Relaxed structures: Nb5V2

In Nb5V2, every Nb atom was replaced by Ti or Ta. Each began in the structure of Nb5V2, and the atoms and the lattice relaxed within its symmetry.

Nb5V2 (R-3m), relaxed in r2SCAN (VASP):
{"group": "R-3m", "cell": {"a": 4.568, "c": 19.405}, "sites": [["Nb", "3a", 0, 0, 0], ["Nb", "6c", 0, 0, 0.1441], ["Nb", "6c", 0, 0, 0.4235], ["V", "6c", 0, 0, 0.2875]]}

Nb5V2 (R-3m), relaxed in PBEsol (GPAW):
{"group": "R-3m", "cell": {"a": 4.522, "c": 19.264}, "sites": [["Nb", "3a", 0, 0, 0], ["Nb", "6c", 0, 0, 0.1437], ["Nb", "6c", 0, 0, 0.4241], ["V", "6c", 0, 0, 0.2874]]}

Nb5V2 (R-3m), relaxed in LDA (VASP):
{"group": "R-3m", "cell": {"a": 4.497, "c": 19.03}, "sites": [["Nb", "3a", 0, 0, 0], ["Nb", "6c", 0, 0, 0.144], ["Nb", "6c", 0, 0, 0.4237], ["V", "6c", 0, 0, 0.2875]]}

Nb5V2 (R-3m), relaxed in OFR2 (VASP):
{"group": "R-3m", "cell": {"a": 4.539, "c": 19.315}, "sites": [["Nb", "3a", 0, 0, 0], ["Nb", "6c", 0, 0, 0.144], ["Nb", "6c", 0, 0, 0.4238], ["V", "6c", 0, 0, 0.2874]]}

Ti5V2 (R-3m), relaxed in PBEsol (GPAW):
{"group": "R-3m", "cell": {"a": 4.394, "c": 19.648}, "sites": [["Ti", "3a", 0, 0, 0], ["Ti", "6c", 0, 0, 0.1371], ["Ti", "6c", 0, 0, 0.4155], ["V", "6c", 0, 0, 0.274]]}

Ti5V2 (R-3m), relaxed in OFR2 (VASP):
{"group": "R-3m", "cell": {"a": 4.427, "c": 19.722}, "sites": [["Ti", "3a", 0, 0, 0], ["Ti", "6c", 0, 0, 0.1371], ["Ti", "6c", 0, 0, 0.414], ["V", "6c", 0, 0, 0.2732]]}

Ta5V2 (R-3m), relaxed in PBEsol (GPAW):
{"group": "R-3m", "cell": {"a": 4.534, "c": 19.376}, "sites": [["Ta", "3a", 0, 0, 0], ["Ta", "6c", 0, 0, 0.1443], ["Ta", "6c", 0, 0, 0.4238], ["V", "6c", 0, 0, 0.2865]]}

Ta5V2 (R-3m), relaxed in LDA (VASP):
{"group": "R-3m", "cell": {"a": 4.498, "c": 19.179}, "sites": [["Ta", "3a", 0, 0, 0], ["Ta", "6c", 0, 0, 0.1444], ["Ta", "6c", 0, 0, 0.4234], ["V", "6c", 0, 0, 0.2868]]}

Ta5V2 (R-3m), relaxed in OFR2 (VASP):
{"group": "R-3m", "cell": {"a": 4.54, "c": 19.413}, "sites": [["Ta", "3a", 0, 0, 0], ["Ta", "6c", 0, 0, 0.1444], ["Ta", "6c", 0, 0, 0.4236], ["V", "6c", 0, 0, 0.2865]]}
